Relaxed structures: PtCu

The amount of Sn in PtCu was varied, by putting it in place of one Pt atom in cells of 32, 16 and 8 atoms. In each cell the atoms and the lattice relaxed.

PtCu (R-3m), relaxed in r2SCAN+SOC (our DFT code):
{"group": "R-3m", "cell": {"a": 2.712, "c": 12.8}, "sites": [["Cu", "3b", 0, 0, 0.5], ["Pt", "3a", 0, 0, 0]]}

PtCu (R-3m), relaxed in MS-B86bl (VASP):
{"group": "R-3m", "cell": {"a": 2.69, "c": 12.832}, "sites": [["Cu", "3b", 0, 0, 0.5], ["Pt", "3a", 0, 0, 0]]}

PtCu (R-3m), relaxed in optB88-vdW (CP2K):
{"group": "R-3m", "cell": {"a": 2.75, "c": 12.996}, "sites": [["Cu", "3b", 0, 0, 0.5], ["Pt", "3a", 0, 0, 0]]}

Sn substituting for Pt in PtCu (R-3m), 6.25% Sn, relaxed in r2SCAN (our DFT code):
{"group": "R-3m", "cell": {"a": 10.944, "c": 12.75}, "sites": [["Cu", "3b", 0, 0, 0.5], ["Cu", "9d", 0, 0.5, 0.5], ["Cu", "18g", 0, 0.2491, 0.5], ["Cu", "18h", 0.085, 0.17, 0.1692], ["Pt", "9e", 0, 0.5, 0], ["Pt", "18f", 0, 0.2514, 0], ["Pt", "18h", 0.0832, 0.1664, 0.6661], ["Sn", "3a", 0, 0, 0]]}

Sn substituting for Pt in PtCu (R-3m), 6.25% Sn, relaxed in PBEsol (our DFT code):
{"group": "R-3m", "cell": {"a": 10.872, "c": 12.722}, "sites": [["Cu", "3b", 0, 0, 0.5], ["Cu", "9d", 0, 0.5, 0.5], ["Cu", "18g", 0, 0.2488, 0.5], ["Cu", "18h", 0.0851, 0.1702, 0.169], ["Pt", "9e", 0, 0.5, 0], ["Pt", "18f", 0, 0.2517, 0], ["Pt", "18h", 0.0832, 0.1663, 0.6663], ["Sn", "3a", 0, 0, 0]]}

Sn substituting for Pt in PtCu (R-3m), 6.25% Sn, relaxed in r2SCAN+SOC (our DFT code):
{"group": "R-3m", "cell": {"a": 10.924, "c": 12.778}, "sites": [["Cu", "3b", 0, 0, 0.5], ["Cu", "9d", 0, 0.5, 0.5], ["Cu", "18g", 0, 0.249, 0.5], ["Cu", "18h", 0.085, 0.1701, 0.1692], ["Pt", "9e", 0, 0.5, 0], ["Pt", "18f", 0, 0.2515, 0], ["Pt", "18h", 0.0832, 0.1664, 0.6663], ["Sn", "3a", 0, 0, 0]]}

Sn substituting for Pt in PtCu (R-3m), 6.25% Sn, relaxed in MS-B86bl (VASP):
{"group": "R-3m", "cell": {"a": 10.846, "c": 12.773}, "sites": [["Cu", "3b", 0, 0, 0.5], ["Cu", "9d", 0, 0.5, 0.5], ["Cu", "18g", 0, 0.248, 0.5], ["Cu", "18h", 0.0853, 0.1706, 0.1688], ["Pt", "9e", 0, 0.5, 0], ["Pt", "18f", 0, 0.2521, 0], ["Pt", "18h", 0.0831, 0.1662, 0.6666], ["Sn", "3a", 0, 0, 0]]}

Sn substituting for Pt in PtCu (R-3m), 6.25% Sn, relaxed in HSE06 (our DFT code):
{"group": "R-3m", "cell": {"a": 10.894, "c": 12.991}, "sites": [["Cu", "3b", 0, 0, 0.5], ["Cu", "9d", 0, 0.5, 0.5], ["Cu", "18g", 0, 0.2486, 0.5], ["Cu", "18h", 0.085, 0.1701, 0.1695], ["Pt", "9e", 0, 0.5, 0], ["Pt", "18f", 0, 0.2519, 0], ["Pt", "18h", 0.0832, 0.1664, 0.6662], ["Sn", "3a", 0, 0, 0]]}

Sn substituting for Pt in PtCu (R-3m), 12.5% Sn, relaxed in r2SCAN (our DFT code):
{"group": "R-3m", "cell": {"a": 5.47, "c": 25.78}, "sites": [["Cu", "6c", 0, 0, 0.2499], ["Cu", "18h", 0.0047, 0.5024, 0.2488], ["Pt", "3b", 0, 0, 0.5], ["Pt", "9d", 0, 0.5, 0.5], ["Pt", "9e", 0, 0.5, 0], ["Sn", "3a", 0, 0, 0]]}

Sn substituting for Pt in PtCu (R-3m), 12.5% Sn, relaxed in PBEsol (our DFT code):
{"group": "R-3m", "cell": {"a": 5.438, "c": 25.691}, "sites": [["Cu", "6c", 0, 0, 0.2499], ["Cu", "18h", 0.0049, 0.5024, 0.2488], ["Pt", "3b", 0, 0, 0.5], ["Pt", "9d", 0, 0.5, 0.5], ["Pt", "9e", 0, 0.5, 0], ["Sn", "3a", 0, 0, 0]]}

Sn substituting for Pt in PtCu (R-3m), 12.5% Sn, relaxed in r2SCAN+SOC (our DFT code):
{"group": "R-3m", "cell": {"a": 5.461, "c": 25.819}, "sites": [["Cu", "6c", 0, 0, 0.2499], ["Cu", "18h", 0.0048, 0.5024, 0.2488], ["Pt", "3b", 0, 0, 0.5], ["Pt", "9d", 0, 0.5, 0.5], ["Pt", "9e", 0, 0.5, 0], ["Sn", "3a", 0, 0, 0]]}

Sn substituting for Pt in PtCu (R-3m), 12.5% Sn, relaxed in MS-B86bl (VASP):
{"group": "R-3m", "cell": {"a": 5.426, "c": 25.819}, "sites": [["Cu", "6c", 0, 0, 0.25], ["Cu", "18h", 0.0044, 0.5022, 0.2488], ["Pt", "3b", 0, 0, 0.5], ["Pt", "9d", 0, 0.5, 0.5], ["Pt", "9e", 0, 0.5, 0], ["Sn", "3a", 0, 0, 0]]}

Sn substituting for Pt in PtCu (R-3m), 12.5% Sn, relaxed in HSE06 (our DFT code):
{"group": "R-3m", "cell": {"a": 5.453, "c": 26.18}, "sites": [["Cu", "6c", 0, 0, 0.25], ["Cu", "18h", 0.0051, 0.5026, 0.2488], ["Pt", "3b", 0, 0, 0.5], ["Pt", "9d", 0, 0.5, 0.5], ["Pt", "9e", 0, 0.5, 0], ["Sn", "3a", 0, 0, 0]]}

Sn substituting for Pt in PtCu (R-3m), 25% Sn, relaxed in r2SCAN (our DFT code):
{"group": "R-3m", "cell": {"a": 5.498, "c": 13.059}, "sites": [["Cu", "3b", 0, 0, 0.5], ["Cu", "9d", 0, 0.5, 0.5], ["Pt", "9e", 0, 0.5, 0], ["Sn", "3a", 0, 0, 0]]}

Sn substituting for Pt in PtCu (R-3m), 25% Sn, relaxed in PBEsol (our DFT code):
{"group": "R-3m", "cell": {"a": 5.47, "c": 12.988}, "sites": [["Cu", "3b", 0, 0, 0.5], ["Cu", "9d", 0, 0.5, 0.5], ["Pt", "9e", 0, 0.5, 0], ["Sn", "3a", 0, 0, 0]]}

Sn substituting for Pt in PtCu (R-3m), 25% Sn, relaxed in r2SCAN+SOC (our DFT code):
{"group": "R-3m", "cell": {"a": 5.497, "c": 13.038}, "sites": [["Cu", "3b", 0, 0, 0.5], ["Cu", "9d", 0, 0.5, 0.5], ["Pt", "9e", 0, 0.5, 0], ["Sn", "3a", 0, 0, 0]]}

Sn substituting for Pt in PtCu (R-3m), 25% Sn, relaxed in MS-B86bl (VASP):
{"group": "R-3m", "cell": {"a": 5.47, "c": 13.016}, "sites": [["Cu", "3b", 0, 0, 0.5], ["Cu", "9d", 0, 0.5, 0.5], ["Pt", "9e", 0, 0.5, 0], ["Sn", "3a", 0, 0, 0]]}

Sn substituting for Pt in PtCu (R-3m), 25% Sn, relaxed in HSE06 (our DFT code):
{"group": "R-3m", "cell": {"a": 5.491, "c": 13.235}, "sites": [["Cu", "3b", 0, 0, 0.5], ["Cu", "9d", 0, 0.5, 0.5], ["Pt", "9e", 0, 0.5, 0], ["Sn", "3a", 0, 0, 0]]}

Sn substituting for Pt in PtCu (R-3m), 25% Sn, relaxed in optB88-vdW (CP2K):
{"group": "R-3m", "cell": {"a": 5.592, "c": 13.273}, "sites": [["Cu", "3b", 0, 0, 0.5], ["Cu", "9d", 0, 0.5, 0.5], ["Pt", "9e", 0, 0.5, 0], ["Sn", "3a", 0, 0, 0]]}
